Relaxed structures: Zr3SeS5

In Zr3SeS5, every Zr atom was replaced by Ti, Nb, Sn or Hf. Each began in the structure of Zr3SeS5, and the atoms and the lattice relaxed within its symmetry.

Zr3SeS5 (R3), relaxed in optPBE-vdW (VASP):
{"group": "R3", "cell": {"a": 6.431, "c": 18.204}, "sites": [["S", "3a", 0, 0, 0.2547], ["S", "3a", 0, 0, 0.588], ["S", "9b", 0.0003, 0.3306, 0.0806], ["Se", "3a", 0, 0, 0.9112], ["Zr", "9b", 0, 0.6634, 0.0015]]}

Zr3SeS5 (R3), relaxed in optB88-vdW (CP2K):
{"group": "R3", "cell": {"a": 6.381, "c": 17.723}, "sites": [["S", "3a", 0, 0, 0.0808], ["S", "3a", 0, 0, 0.7475], ["S", "9b", 0.0033, 0.336, 0.9173], ["Se", "3a", 0, 0, 0.4244], ["Zr", "9b", 0, 0.6631, 0.3318]]}

Ti3SeS5 (R3), relaxed in optPBE-vdW (VASP):
{"group": "R3", "cell": {"a": 5.979, "c": 17.857}, "sites": [["S", "3a", 0, 0, 0.0785], ["S", "3a", 0, 0, 0.7451], ["S", "9b", 0.0034, 0.3364, 0.92], ["Se", "3a", 0, 0, 0.4217], ["Ti", "9b", 0.0045, 0.6711, 0.6649]]}

Nb3SeS5 (R3), relaxed in rVV10 (our DFT code):
{"group": "R3", "cell": {"a": 5.94, "c": 18.016}, "sites": [["Nb", "9b", 0.0002, 0.6625, 0.332], ["S", "3a", 0, 0, 0.0846], ["S", "3a", 0, 0, 0.7514], ["S", "9b", 0.0024, 0.3352, 0.9135], ["Se", "3a", 0, 0, 0.4275]]}

Nb3SeS5 (R3), relaxed in optPBE-vdW (VASP):
{"group": "R3", "cell": {"a": 5.908, "c": 18.409}, "sites": [["Nb", "9b", 0.0002, 0.6628, 0.3321], ["S", "3a", 0, 0, 0.0826], ["S", "3a", 0, 0, 0.7493], ["S", "9b", 0.0021, 0.3351, 0.9155], ["Se", "3a", 0, 0, 0.4253]]}

Nb3SeS5 (R3), relaxed in HSE06+D3(BJ) (our DFT code):
{"group": "R3", "cell": {"a": 5.728, "c": 17.17}, "sites": [["Nb", "9b", 0.0029, 0.6692, 0.6655], ["S", "3a", 0, 0, 0.0887], ["S", "3a", 0, 0, 0.7551], ["S", "9b", 0.0017, 0.3347, 0.9096], ["Se", "3a", 0, 0, 0.4311]]}

Sn3SeS5 (R3), relaxed in optPBE-vdW (VASP):
{"group": "R3", "cell": {"a": 6.5, "c": 18.342}, "sites": [["S", "3a", 0, 0, 0.2537], ["S", "3a", 0, 0, 0.9203], ["S", "9b", 0.0007, 0.3326, 0.7484], ["Se", "3a", 0, 0, 0.5782], ["Sn", "9b", 0, 0.6632, 0.6676]]}

Hf3SeS5 (R3), relaxed in optPBE-vdW (VASP):
{"group": "R3", "cell": {"a": 6.364, "c": 18.257}, "sites": [["Hf", "9b", 0.0033, 0.6699, 0.3347], ["S", "3a", 0, 0, 0.2554], ["S", "3a", 0, 0, 0.5887], ["S", "9b", 0.0004, 0.3308, 0.08], ["Se", "3a", 0, 0, 0.9118]]}

Ti3SeS5 (R3), held on the lattice of Zr3SeS5, relaxed in r2SCAN+D3(BJ) (our DFT code):
{"group": "R3", "cell": {"a": 6.39, "c": 17.763}, "sites": [["S", "3a", 0, 0, 0.2615], ["S", "3a", 0, 0, 0.9281], ["S", "9b", 0.0002, 0.3289, 0.74], ["Se", "3a", 0, 0, 0.5848], ["Ti", "9b", 0.0002, 0.6597, 0.6686]]}

Ti3SeS5 (R3), held on the lattice of Zr3SeS5, relaxed in rVV10 (our DFT code):
{"group": "R3", "cell": {"a": 6.446, "c": 17.736}, "sites": [["S", "3a", 0, 0, 0.0732], ["S", "3a", 0, 0, 0.7398], ["S", "9b", 0.0049, 0.3382, 0.9254], ["Se", "3a", 0, 0, 0.4174], ["Ti", "9b", 0.0082, 0.6746, 0.6644]]}

Ti3SeS5 (R3), held on the lattice of Zr3SeS5, relaxed in optPBE-vdW (VASP):
{"group": "R3", "cell": {"a": 6.431, "c": 18.204}, "sites": [["S", "3a", 0, 0, 0.2622], ["S", "3a", 0, 0, 0.9288], ["S", "9b", 0.0002, 0.3287, 0.7392], ["Se", "3a", 0, 0, 0.5851], ["Ti", "9b", 0.0002, 0.6593, 0.6688]]}

Ti3SeS5 (R3), held on the lattice of Zr3SeS5, relaxed in HSE06+D3(BJ) (our DFT code):
{"group": "R3", "cell": {"a": 6.302, "c": 17.133}, "sites": [["S", "3a", 0, 0, 0.2585], ["S", "3a", 0, 0, 0.5919], ["S", "9b", 0.0004, 0.3289, 0.0763], ["Se", "3a", 0, 0, 0.9151], ["Ti", "9b", 0.0002, 0.6607, 0.0018]]}
